Computed properties of Mn2OS (P-4m2)

This crystal was modelled from Mn2OSe (C2; itself made from CuO by substitution) by replacing Se by S.

Structure relaxed by PBEsol in the program VASP. Relaxed separately: the machine-learned potential PET-OMat-S.

Computing times, on virtual CPUs of a shared server
Method | k-points | One run
PBEsol (VASP) | 12×12×12 | 2.8 min on 4 CPUs
PET-OMat-S | n/a | under 1 s on 1 CPU
One run is the wall time to compute the 4-atom cell from scratch, at fixed geometry with those k-points, plus any analysis of its bands, orbitals and charges, which differs between methods.

The formation energy's elemental references include antiferromagnetic fcc Mn and the S8 molecule. Bulk Mn2OS was computed with one antiparallel order, which can lower its symmetry. At its relaxed geometry under PBEsol, the parallel order ends about 545 meV per magnetic atom higher, and no other order was tried.

Tetragonal, P-4m2 (No. 115), with a = 3.569 Å, c = 4.593 Å
O 1a (0, 0, 0)
Mn 2g (0, 1/2, 0.171)
S 1c (1/2, 1/2, 1/2)

Mn has 2 O at 1.95 and 2 S at 2.34 Å.

Property | Method and value
Band gap (eV) | PBEsol gives 0.32
Formation energy (eV/atom) | PBEsol gives −1.007
Volume per atom (Å³) | PBEsol gives 14.63, PET-OMat-S gives 18.14
Bulk modulus (GPa) | PET-OMat-S gives 71

In PBEsol the gap is indirect; the valence edge is mainly Mn d and S p; the conduction edge is mainly Mn d.

At 0 K, PET-OMat-S finds no imaginary vibration in a supercell of 16 atoms.